Tetragonal BeHg2ZnTe4 from first principles

This crystal was built from CdHg2ZnTe4 (P-4m2; itself made from CdTe by substitution) by replacing Cd by Be.

HSE06: hybrid DFT (our DFT code), gave the structure
r2SCAN: meta-GGA DFT (our DFT code), relaxed for itself
r2SCAN+rVV10+SOC: meta-GGA DFT (our DFT code), relaxed for itself

Computing times, on virtual CPUs of a shared AMD EPYC server
Method | k-points | One run
HSE06 (our DFT code) | 6×6×2 | 2.1 min on 2 CPUs
r2SCAN (our DFT code) | 6×6×2 | 62 s on 1 CPU
MGGAC (VASP) | 6×6×2 | not given
r2SCAN+rVV10+SOC (our DFT code) | 6×6×2 | 63 s on 2 CPUs
HSE12 (VASP) | 3×3×1 | not given
One run is the wall time to compute the 8-atom cell from scratch, at fixed geometry with those k-points, plus any analysis of its bands, orbitals and charges, which differs between methods.

The crystal is tetragonal (P-4m2). Its primitive cell in extended XYZ format, in Å:
8
Lattice="4.3668 0 0 0 4.3668 0 0 0 12.647" pbc="T T T"
Zn 2.183 2.183 0
Be 2.183 2.183 6.323
Te 2.183 0 5.06
Te 0 2.183 1.515
Te 2.183 0 11.132
Te 0 2.183 7.587
Hg 0 0 9.363
Hg 0 0 3.284

Be has 4 Te at 2.52 Å; Zn has 4 Te at 2.66 Å; Hg has 4 Te at 2.81 Å.

At 0 K, PBEsol in our DFT code finds no imaginary vibration at the zone centre.

Property | HSE06 | r2SCAN | r2SCAN+rVV10+SOC
Band gap (eV) | 1.18 | 0.77 | 0.58
Formation energy (eV/atom) | −0.375 | −0.316 | −0.299
Volume per atom (Å³) | 30.15 | 30.18 | 29.50
Bulk modulus (GPa) | 47 | 47 | n/a
Harmonic-mean electron mass (m_e) | n/a | 0.074 | 0.069
Harmonic-mean hole mass (m_e) | n/a | 0.15 | 0.11

In HSE06 the gap is direct. MGGAC in the program VASP disagrees on the band gap, giving 1.67 eV. The hybrid HSE12 in the program VASP disagrees on the band gap, giving 1.51 eV. mBJ in the program VASP has no result, as it failed a test of convergence.